Relaxed structures: U2BiN2

Films of U2BiN2 with (101) faces were cut to different thicknesses. Each has the bulk's composition, and bare surfaces. The in-plane lattice was held at the bulk's, and all atoms relaxed.

U2BiN2 (I4/mmm), spin-polarized, relaxed in PBEsol:
{"group": "I4/mmm", "cell": {"a": 3.853, "c": 12.32}, "sites": [["Bi", "2a", 0, 0, 0], ["N", "4d", 0, 0.5, 0.25], ["U", "4e", 0, 0, 0.3414]]}

U2BiN2 (I4/mmm), spin-polarized, relaxed in r2SCAN:
{"group": "I4/mmm", "cell": {"a": 3.902, "c": 12.75}, "sites": [["Bi", "2a", 0, 0, 0], ["N", "4d", 0, 0.5, 0.25], ["U", "4e", 0, 0, 0.3395]]}

The (101) surface of U2BiN2 (I4/mmm), 3.7 Å film, spin-polarized, relaxed in PBEsol:
5
Lattice="6.7356 0 0 -1.102 3.692 0 0 0 15.5106" pbc="T T F"
N 3.692 3.112 6.793
U 5.163 1.541 6.855
Bi 1.102 0.329 7.755
N 4.145 1.237 8.718
U 2.674 2.809 8.656

The (101) surface of U2BiN2 (I4/mmm), 7.4 Å film, spin-polarized, relaxed in PBEsol:
10
Lattice="6.7356 0 0 -1.102 3.692 0 0 0 19.188" pbc="T T F"
U 5.164 1.541 6.721
N 3.747 3.129 6.79
Bi 1.198 0.358 7.707
N 4.492 1.341 8.695
U 2.887 2.872 8.911
U 6.052 1.806 10.277
N 4.447 3.338 10.493
Bi 2.107 0.629 11.481
N 5.193 1.55 12.398
U 3.775 3.137 12.467

The (101) surface of U2BiN2 (I4/mmm), 7.4 Å film, spin-polarized, relaxed in r2SCAN:
10
Lattice="6.9435 0.0361 0 -1.1162 3.7396 0 0 0 19.188" pbc="T T F"
U 5.337 1.593 6.643
N 3.923 3.207 6.73
Bi 1.264 0.377 7.632
N 4.662 1.392 8.671
U 3.036 2.943 8.87
U 6.204 1.852 10.318
N 4.578 3.403 10.517
Bi 2.15 0.642 11.556
N 5.317 1.587 12.458
U 3.904 3.202 12.545

The (101) surface of U2BiN2 (I4/mmm), 11.0 Å film, spin-polarized, relaxed in PBEsol:
15
Lattice="6.7356 0 0 -1.102 3.692 0 0 0 22.8653" pbc="T T F"
U 5.144 1.535 6.704
N 3.738 3.126 6.803
Bi 1.223 0.365 7.646
N 4.509 1.346 8.697
U 2.924 2.883 8.952
U 6.095 1.819 10.219
N 4.491 3.351 10.505
Bi 2.204 0.658 11.433
N 5.551 1.657 12.36
U 3.947 3.188 12.646
U 0.382 2.124 13.914
N 5.532 3.662 14.168
Bi 3.185 0.951 15.219
N -0.432 1.882 16.063
U 4.898 3.472 16.161

The (101) surface of U2BiN2 (I4/mmm), 11.0 Å film, spin-polarized, relaxed in r2SCAN:
15
Lattice="6.9435 0.0361 0 -1.1162 3.7396 0 0 0 22.8653" pbc="T T F"
U 5.343 1.595 6.577
N 3.932 3.21 6.687
Bi 1.289 0.385 7.528
N 4.694 1.401 8.614
U 3.079 2.955 8.847
U 6.253 1.867 10.189
N 4.639 3.421 10.492
Bi 2.275 0.679 11.433
N 5.739 1.713 12.373
U 4.125 3.268 12.676
U 0.356 2.143 14.019
N 5.685 3.733 14.251
Bi 3.262 0.974 15.337
N -0.497 1.888 16.179
U 5.035 3.539 16.288
